Relaxed structures: TaNbC

In TaNbC, one Nb atom in 9 was replaced by V, Hf or W. All runs used one cell of 27 atoms, in which the atoms and the lattice relaxed.

V substituting for Nb in TaNbC (P3m1), 1 in 9, relaxed in r2SCAN (VASP):
{"group": "R3m", "cell": {"a": 9.335, "c": 14.831}, "sites": [["C", "9b", 0.218, 0.109, 0.1126], ["C", "9b", 0.2216, 0.4433, 0.444], ["C", "9b", 0.2221, 0.4441, 0.1102], ["Nb", "3a", 0, 0, 0.5286], ["Nb", "3a", 0, 0, 0.8621], ["Nb", "18c", 0.0015, 0.3348, 0.8623], ["Ta", "9b", 0.1102, 0.5551, 0.3609], ["Ta", "9b", 0.1105, 0.2209, 0.3595], ["Ta", "9b", 0.1106, 0.2212, 0.028], ["V", "3a", 0, 0, 0.19]]}

V substituting for Nb in TaNbC (P3m1), 1 in 9, relaxed in PBEsol (VASP):
{"group": "R3m", "cell": {"a": 9.273, "c": 14.752}, "sites": [["C", "9b", 0.218, 0.109, 0.1128], ["C", "9b", 0.2216, 0.4432, 0.4443], ["C", "9b", 0.2221, 0.4442, 0.1105], ["Nb", "3a", 0, 0, 0.5284], ["Nb", "3a", 0, 0, 0.8618], ["Nb", "18c", 0, 0.3319, 0.1954], ["Ta", "9b", 0.1101, 0.555, 0.3609], ["Ta", "9b", 0.1105, 0.2209, 0.3595], ["Ta", "9b", 0.1106, 0.2212, 0.028], ["V", "3a", 0, 0, 0.1895]]}

Hf substituting for Nb in TaNbC (P3m1), 1 in 9, relaxed in r2SCAN (VASP):
{"group": "R3m", "cell": {"a": 9.384, "c": 14.944}, "sites": [["C", "9b", 0.2211, 0.4422, 0.7759], ["C", "9b", 0.2218, 0.1109, 0.7773], ["C", "9b", 0.222, 0.111, 0.4443], ["Hf", "3a", 0, 0, 0.1979], ["Nb", "3a", 0, 0, 0.5286], ["Nb", "3a", 0, 0, 0.862], ["Nb", "18c", 0.0001, 0.3334, 0.1952], ["Ta", "9b", 0.1099, 0.5549, 0.0285], ["Ta", "9b", 0.1107, 0.5554, 0.6935], ["Ta", "9b", 0.1108, 0.2216, 0.6939]]}

Hf substituting for Nb in TaNbC (P3m1), 1 in 9, relaxed in PBEsol (VASP):
{"group": "R3m", "cell": {"a": 9.324, "c": 14.854}, "sites": [["C", "9b", 0.221, 0.4421, 0.7762], ["C", "9b", 0.2217, 0.1109, 0.7776], ["C", "9b", 0.222, 0.111, 0.4446], ["Hf", "3a", 0, 0, 0.1981], ["Nb", "3a", 0, 0, 0.5283], ["Nb", "3a", 0, 0, 0.8617], ["Nb", "18c", 0.0001, 0.3334, 0.5282], ["Ta", "9b", 0.1097, 0.5549, 0.0285], ["Ta", "9b", 0.1108, 0.2215, 0.6938], ["Ta", "9b", 0.1108, 0.5554, 0.6935]]}

W substituting for Nb in TaNbC (P3m1), 1 in 9, relaxed in r2SCAN (VASP):
{"group": "R3m", "cell": {"a": 9.355, "c": 14.827}, "sites": [["C", "9b", 0.2203, 0.1101, 0.1118], ["C", "9b", 0.2221, 0.4441, 0.4439], ["C", "9b", 0.2222, 0.4444, 0.11], ["Nb", "3a", 0, 0, 0.5282], ["Nb", "3a", 0, 0, 0.862], ["Nb", "18c", 0.0001, 0.3328, 0.1956], ["Ta", "9b", 0.1101, 0.5551, 0.361], ["Ta", "9b", 0.1106, 0.2212, 0.3596], ["Ta", "9b", 0.1109, 0.2218, 0.028], ["W", "3a", 0, 0, 0.1935]]}

W substituting for Nb in TaNbC (P3m1), 1 in 9, relaxed in PBEsol (VASP):
{"group": "R3m", "cell": {"a": 9.296, "c": 14.745}, "sites": [["C", "9b", 0.2204, 0.1102, 0.112], ["C", "9b", 0.222, 0.4441, 0.4442], ["C", "9b", 0.2222, 0.1111, 0.4436], ["Nb", "3a", 0, 0, 0.528], ["Nb", "3a", 0, 0, 0.8617], ["Nb", "18c", 0.0002, 0.3329, 0.1953], ["Ta", "9b", 0.1102, 0.5551, 0.361], ["Ta", "9b", 0.1106, 0.2212, 0.3596], ["Ta", "9b", 0.1109, 0.2218, 0.028], ["W", "3a", 0, 0, 0.1933]]}
